Orthorhombic SnSi3Se8 from first principles

This crystal was derived from SnSi3O8 (Pmmm; itself made from SiO2 by substitution) by replacing O by Se.

Method
PBEsol: plane-wave DFT (VASP), gave the structure
MACE-MPA-0: machine-learned potential, relaxed for itself

Computing times, on virtual CPUs of a shared server
Method | k-points | One run
PBEsol (VASP) | 8×4×4 | 3 min on 4 CPUs
MACE-MPA-0 | n/a | under 1 s on 1 CPU
One run is the wall time to compute the 12-atom cell from scratch, at fixed geometry with those k-points, plus any analysis of its bands, orbitals and charges, which differs between methods.

A machine-learned potential finds that this structure, once disturbed, distorts and gains at least 246 meV per atom. The density of states is a broadened average over interpolated bands, and can be 20% or more from the value at the Fermi level itself.

Structure
The crystal is orthorhombic, Pmmm (No. 47), with a = 3.684 Å, b = 8.571 Å, c = 8.600 Å. Its sites are Se 2q (0, 0, 0.309), 2p (1/2, 0.287, 1/2), 2r (0, 1/2, 0.182), 2o (1/2, 0.189, 0); Si 1d (1/2, 0, 1/2), 1a (0, 0, 0), 1f (1/2, 1/2, 0); Sn 1g (0, 1/2, 1/2).

Properties
Method | Formation energy (eV/atom) | Volume per atom (Å³) | Density of states within 0.4 eV of E_F (states/eV per atom)
PBEsol | −0.091 | 22.63 | 0.33
MACE-MPA-0 | −0.056 | 24.13 | n/a

It has no band gap in PBEsol, and the states at the Fermi level are mainly Se p.

Stability
At 0 K, MACE-MPA-0 finds it unstable, with imaginary vibration at the zone centre (down to 213i cm⁻¹).